Relaxed structures: In3GaP2As2

In In3GaP2As2, every P atom was replaced by N or Sb. Each began in the structure of In3GaP2As2, and the atoms and the lattice relaxed within its symmetry.

In3GaP2As2 (P3m1), relaxed in r2SCAN (our DFT code):
{"group": "P3m1", "cell": {"a": 4.16, "c": 13.711}, "sites": [["As", "1b", "1/3", "2/3", 0.1797], ["As", "1c", "2/3", "1/3", 0.9442], ["Ga", "1b", "1/3", "2/3", 0.0004], ["In", "1b", "1/3", "2/3", 0.5005], ["In", "1c", "2/3", "1/3", 0.251], ["In", "1c", "2/3", "1/3", 0.7506], ["P", "1b", "1/3", "2/3", 0.6873], ["P", "1c", "2/3", "1/3", 0.4373]]}

In3GaP2As2 (P3m1), relaxed in mBEEF (VASP):
{"group": "P3m1", "cell": {"a": 4.168, "c": 13.756}, "sites": [["As", "1b", "1/3", "2/3", 0.1798], ["As", "1c", "2/3", "1/3", 0.9436], ["Ga", "1b", "1/3", "2/3", 0.9994], ["In", "1b", "1/3", "2/3", 0.501], ["In", "1c", "2/3", "1/3", 0.2512], ["In", "1c", "2/3", "1/3", 0.7504], ["P", "1b", "1/3", "2/3", 0.6877], ["P", "1c", "2/3", "1/3", 0.4379]]}

In3GaP2As2 (P3m1), relaxed in MS2 (GPAW):
{"group": "P3m1", "cell": {"a": 4.157, "c": 13.689}, "sites": [["As", "1b", "1/3", "2/3", 0.1803], ["As", "1c", "2/3", "1/3", 0.9438], ["Ga", "1b", "1/3", "2/3", 0.0002], ["In", "1b", "1/3", "2/3", 0.5005], ["In", "1c", "2/3", "1/3", 0.2509], ["In", "1c", "2/3", "1/3", 0.7506], ["P", "1b", "1/3", "2/3", 0.6873], ["P", "1c", "2/3", "1/3", 0.4374]]}

In3GaP2As2 (P3m1), relaxed in vdW-DF (SIESTA):
{"group": "P3m1", "cell": {"a": 4.3, "c": 14.178}, "sites": [["As", "1b", "1/3", "2/3", 0.1808], ["As", "1c", "2/3", "1/3", 0.943], ["Ga", "1b", "1/3", "2/3", 0.0002], ["In", "1b", "1/3", "2/3", 0.5007], ["In", "1c", "2/3", "1/3", 0.2521], ["In", "1c", "2/3", "1/3", 0.7495], ["P", "1b", "1/3", "2/3", 0.6868], ["P", "1c", "2/3", "1/3", 0.438]]}

In3GaN2As2 (P3m1), relaxed in r2SCAN (our DFT code):
{"group": "P3m1", "cell": {"a": 3.83, "c": 12.69}, "sites": [["As", "1b", "1/3", "2/3", 0.1901], ["As", "1c", "2/3", "1/3", 0.9271], ["Ga", "1b", "1/3", "2/3", 0.9974], ["In", "1b", "1/3", "2/3", 0.502], ["In", "1c", "2/3", "1/3", 0.2878], ["In", "1c", "2/3", "1/3", 0.7161], ["N", "1b", "1/3", "2/3", 0.6722], ["N", "1c", "2/3", "1/3", 0.4583]]}

In3GaN2As2 (P3m1), relaxed in mBEEF (VASP):
{"group": "P3m1", "cell": {"a": 3.84, "c": 12.709}, "sites": [["As", "1b", "1/3", "2/3", 0.1912], ["As", "1c", "2/3", "1/3", 0.928], ["Ga", "1b", "1/3", "2/3", 0.999], ["In", "1b", "1/3", "2/3", 0.5013], ["In", "1c", "2/3", "1/3", 0.2865], ["In", "1c", "2/3", "1/3", 0.7165], ["N", "1b", "1/3", "2/3", 0.6716], ["N", "1c", "2/3", "1/3", 0.4568]]}

In3GaN2As2 (P3m1), relaxed in vdW-DF (SIESTA):
{"group": "P3m1", "cell": {"a": 3.975, "c": 13.159}, "sites": [["As", "1b", "1/3", "2/3", 0.1911], ["As", "1c", "2/3", "1/3", 0.9273], ["Ga", "1b", "1/3", "2/3", 0.9975], ["In", "1b", "1/3", "2/3", 0.5023], ["In", "1c", "2/3", "1/3", 0.2874], ["In", "1c", "2/3", "1/3", 0.7166], ["N", "1b", "1/3", "2/3", 0.6718], ["N", "1c", "2/3", "1/3", 0.4569]]}

In3GaSb2As2 (P3m1), relaxed in mBEEF (VASP):
{"group": "P3m1", "cell": {"a": 4.397, "c": 14.519}, "sites": [["As", "1b", "1/3", "2/3", 0.1722], ["As", "1c", "2/3", "1/3", 0.9524], ["Ga", "1b", "1/3", "2/3", 0.9999], ["In", "1b", "1/3", "2/3", 0.502], ["In", "1c", "2/3", "1/3", 0.2317], ["In", "1c", "2/3", "1/3", 0.77], ["Sb", "1b", "1/3", "2/3", 0.6953], ["Sb", "1c", "2/3", "1/3", 0.4274]]}

In3GaSb2As2 (P3m1), relaxed in MS2 (GPAW):
{"group": "P3m1", "cell": {"a": 4.37, "c": 14.45}, "sites": [["As", "1b", "1/3", "2/3", 0.1729], ["As", "1c", "2/3", "1/3", 0.9534], ["Ga", "1b", "1/3", "2/3", 0.0009], ["In", "1b", "1/3", "2/3", 0.5016], ["In", "1c", "2/3", "1/3", 0.2309], ["In", "1c", "2/3", "1/3", 0.7708], ["Sb", "1b", "1/3", "2/3", 0.6947], ["Sb", "1c", "2/3", "1/3", 0.4259]]}

In3GaSb2As2 (P3m1), relaxed in vdW-DF (SIESTA):
{"group": "P3m1", "cell": {"a": 4.557, "c": 15.051}, "sites": [["As", "1b", "1/3", "2/3", 0.173], ["As", "1c", "2/3", "1/3", 0.9526], ["Ga", "1b", "1/3", "2/3", 0.0011], ["In", "1b", "1/3", "2/3", 0.5013], ["In", "1c", "2/3", "1/3", 0.2311], ["In", "1c", "2/3", "1/3", 0.7704], ["Sb", "1b", "1/3", "2/3", 0.695], ["Sb", "1c", "2/3", "1/3", 0.4266]]}
